Relaxed structures: Mg2Cd2STe3

In Mg2Cd2STe3, one S atom in 4 was replaced by Cl or As. All runs used one cell of 32 atoms, in which the atoms and the lattice relaxed.

Mg2Cd2STe3 (Pm), relaxed in PBEsol (our DFT code):
{"group": "Pm", "cell": {"a": 7.659, "b": 4.434, "c": 7.709, "beta": 109.48}, "sites": [["Cd", "1a", 0.5214, 0, 0.5085], ["Cd", "1b", 0.5094, 0.5, 0.0027], ["Mg", "1a", 0.9842, 0, 0.9659], ["Mg", "1b", 0.9778, 0.5, 0.5186], ["S", "1a", 0.8794, 0, 0.6234], ["Te", "1a", 0.3689, 0, 0.1253], ["Te", "1b", 0.3676, 0.5, 0.6225], ["Te", "1b", 0.8913, 0.5, 0.1331]]}

Mg2Cd2STe3 (Pm), relaxed in r2SCAN (VASP):
{"group": "Pm", "cell": {"a": 7.736, "b": 4.457, "c": 7.744, "beta": 109.39}, "sites": [["Cd", "1a", 0.5234, 0, 0.5093], ["Cd", "1b", 0.508, 0.5, 0.0017], ["Mg", "1a", 0.9855, 0, 0.9675], ["Mg", "1b", 0.9789, 0.5, 0.5181], ["S", "1a", 0.8827, 0, 0.6257], ["Te", "1a", 0.3669, 0, 0.125], ["Te", "1b", 0.3655, 0.5, 0.6208], ["Te", "1b", 0.8892, 0.5, 0.132]]}

Cl substituting for S in Mg2Cd2STe3 (Pm), 1 in 4, relaxed in PBEsol (our DFT code):
32
Lattice="5.1151 0.0555 7.2745 -2.5513 9.0744 7.3375 -2.6044 -9.0092 7.2397" pbc="T T T"
Cd -1.268 -2.303 3.592
Cd 2.494 -0.128 3.92
Te 1.297 2.285 4.589
Mg -2.391 -4.48 7.38
Mg -2.431 0.075 7.363
Mg 1.125 2.268 7.404
Mg -2.309 4.462 7.396
Mg -2.474 8.888 7.402
Mg 0.913 -1.965 7.529
S 0.053 4.439 8.106
S -0.064 -4.156 8.186
S -0.075 0.187 8.195
Cd -0.058 -4.45 10.745
Cd -0.008 4.421 10.655
Cd -0.033 0.068 10.803
Cd 3.821 2.298 10.861
Te 2.493 -4.46 11.878
Te -1.309 -2.204 11.851
Te 2.565 0.027 11.851
Te -1.3 2.3 11.932
Te 2.524 4.549 11.879
Te -1.277 6.584 12.082
Mg -0.794 3.964 14.146
Mg -1.484 -2.448 14.623
Te 1.29 -6.763 15.321
Te 1.216 -2.169 15.342
Te 1.199 2.379 15.38
Te 1.142 6.705 15.413
Cl -2.834 -0.594 15.531
Cd 1.224 -2.221 18.113
Cd 1.24 2.423 18.155
Te 0.032 0.082 19.141

Cl substituting for S in Mg2Cd2STe3 (Pm), 1 in 4, relaxed in r2SCAN (VASP):
32
Lattice="5.1182 0.1122 7.3428 -2.5571 9.1298 7.4796 -2.6895 -9.0188 7.2962" pbc="T T T"
Cd -1.255 -2.28 3.696
Cd 2.392 -0.09 3.678
Cd -1.257 2.288 3.681
Te 1.306 2.308 4.769
Mg -2.476 -4.457 7.468
Mg -2.467 0.098 7.47
Mg -2.343 4.589 7.527
Mg -2.481 9.003 7.506
Mg 0.954 -2.004 7.631
Mg 1.097 2.316 7.57
S -0.125 -4.186 8.277
S -0.09 0.167 8.283
S 0.028 4.518 8.26
Cd -0.128 -4.479 10.89
Cd -0.043 0.071 10.93
Cd -0.004 4.551 10.851
Te 2.456 -4.394 12.018
Te -1.37 -2.191 11.96
Te 2.555 0.122 12.02
Te -1.346 2.35 12
Te 2.552 4.665 12.058
Te -1.267 6.672 12.33
Mg -1.055 3.723 14.401
Mg -1.539 -2.429 14.736
Cl -2.853 -0.486 15.418
Te 1.207 -6.677 15.517
Te 1.149 -2.079 15.524
Te 1.198 2.511 15.576
Te 1.185 6.899 15.709
Cd 1.126 -2.067 18.326
Cd 1.121 2.492 18.394
Te -0.15 0.19 19.371

As substituting for S in Mg2Cd2STe3 (Pm), 1 in 4, relaxed in PBEsol (our DFT code):
32
Lattice="5.0836 0 7.1639 -2.6524 8.8867 7.2424 -2.6524 -8.8867 7.2424" pbc="T T T"
Mg 0.129 0 0.199
Cd -1.306 -2.241 3.586
Cd -1.306 2.241 3.586
Te 1.273 -2.2 4.586
Te 1.273 2.2 4.586
Mg -2.423 -4.477 7.369
Mg 0.96 -2.208 7.395
Mg -2.454 0 7.365
Mg 0.96 2.208 7.395
Mg -2.423 4.477 7.369
S -0.057 -4.412 8.088
S -0.08 0 8.099
S -0.057 4.412 8.088
Cd -0.121 -4.48 10.657
Cd -0.12 0 10.682
Cd -0.121 4.48 10.657
Te 2.458 -4.47 11.746
Te 2.466 0 11.739
Te 2.458 4.47 11.746
Te -1.372 -2.249 11.754
Te -1.372 2.249 11.754
Mg -1.604 -2.316 14.583
Mg -1.604 2.316 14.583
Te 1.055 -6.641 15.23
Te 1.158 -2.251 15.209
As -2.631 0 15.191
Te 1.158 2.251 15.209
Te 1.055 6.641 15.23
Cd -2.857 0 17.762
Cd 1.111 -2.182 17.971
Cd 1.111 2.182 17.971
Te -0.256 0 18.996

As substituting for S in Mg2Cd2STe3 (Pm), 1 in 4, relaxed in r2SCAN (VASP):
32
Lattice="5.113 0 7.2496 -2.6593 8.9272 7.3231 -2.6593 -8.9272 7.3231" pbc="T T T"
Mg 0.12 0 0.187
Cd -1.312 -2.251 3.632
Cd -1.312 2.251 3.632
Te 1.28 -2.212 4.657
Te 1.28 2.212 4.657
Mg -2.431 -4.495 7.443
Mg -2.459 0 7.439
Mg -2.431 4.495 7.443
Mg 0.984 -2.222 7.474
Mg 0.984 2.222 7.474
S -0.054 -4.435 8.158
S -0.076 0 8.17
S -0.054 4.435 8.158
Cd -0.114 -4.505 10.765
Cd -0.116 0 10.789
Cd -0.114 4.505 10.765
Te 2.473 -4.492 11.9
Te -1.367 -2.261 11.899
Te 2.478 0 11.894
Te -1.367 2.261 11.899
Te 2.473 4.492 11.9
Mg -1.595 -2.313 14.74
Mg -1.595 2.313 14.74
Te 1.08 -6.671 15.419
Te 1.181 -2.259 15.391
As -2.649 0 15.363
Te 1.181 2.259 15.391
Te 1.08 6.671 15.419
Cd -2.861 0 17.956
Cd 1.132 -2.195 18.177
Cd 1.132 2.195 18.177
Te -0.242 0 19.227
